Al7Ni5 (Pmm2)

This crystal was built from Co7Ni5 (Pmm2) by replacing Co by Al.

Method
The geometry is from PBEsol (our DFT code, 420 eV cutoff) under symmetry constraints. Single-point runs followed with the hybrid HSE06 (our DFT code) and the hybrid HSE12s (our DFT code). Values from the machine-learned potential SevenNet-l3i5 follow a separate relaxation.

Computing times, on virtual CPUs of a shared AMD EPYC server
Method | k-points | One run
PBEsol (our DFT code) | 12×4×5 | 83 s on 1 CPU
r2SCAN (VASP) | 12×4×5 | not given
HSE06 (our DFT code) | 11×4×5 | 1.7 min on 6 CPUs
HSE12s (our DFT code) | 11×4×5 | 1.8 min on 6 CPUs
SevenNet-l3i5 | n/a | under 1 s on 1 CPU
PBEsol+DMFT (w2dynamics) | 12×6×4 | not given
One run is the wall time to compute the 12-atom cell from scratch, at fixed geometry with those k-points, plus any analysis of its bands, orbitals and charges, which differs between methods. DMFT's k-points and times are for primitive cells, which can have fewer atoms, and one run covers its bands and all the iterations of its loop.

The properties listed below are for a state with no moment on Ni. HSE06 tends to make a metal's bands too wide and its moments too large, so a GGA is often nearer to measurement. HSE12s tends to make a metal's bands too wide and its moments too large, so a GGA is often nearer to measurement. HSE12s is a refit of the screened hybrid HSE06, with more exact exchange of half the range. The density of states is a broadened average over interpolated bands, and can be 20% or more from the value at the Fermi level itself.

Structure
data_Al7Ni5
_symmetry_space_group_name_H-M 'Pmm2'
_symmetry_Int_Tables_number 25
_cell_length_a 2.804
_cell_length_b 7.845
_cell_length_c 7.018
_cell_angle_alpha 90
_cell_angle_beta 90
_cell_angle_gamma 90
loop_
_atom_site_label
_atom_site_fract_x
_atom_site_fract_y
_atom_site_fract_z
Al1 0 0 0.9312
Al2 0 0 0.532
Al3 0.5 0.5 0.8142
Al4 0 0.3371 0.4962
Al5 0.5 0.1693 0.2215
Ni1 0.5 0.5 0.2576
Ni2 0 0.3231 0.0101
Ni3 0.5 0.1878 0.7328

Properties
Property | PBEsol | HSE06 | SevenNet-l3i5 | HSE12s
Formation energy (eV/atom) | −0.361 | n/a | −0.414 | n/a
Volume per atom (Å³) | 12.86 | n/a | 13.16 | n/a
Density of states within 0.4 eV of E_F (states/eV per atom) | 0.48 | 0.33 | n/a | 0.32

It has no band gap in PBEsol. It has none in HSE06 or HSE12s either. Dynamical mean-field theory (PBEsol+DMFT in w2dynamics; U = 8.5 eV and J = 0.93 eV on Ni d) describes the paramagnet at 600 K. Such results depend on U and J. The paramagnet is a Fermi liquid. It has a mass enhancement of 1.2 and no large unscreened d moment.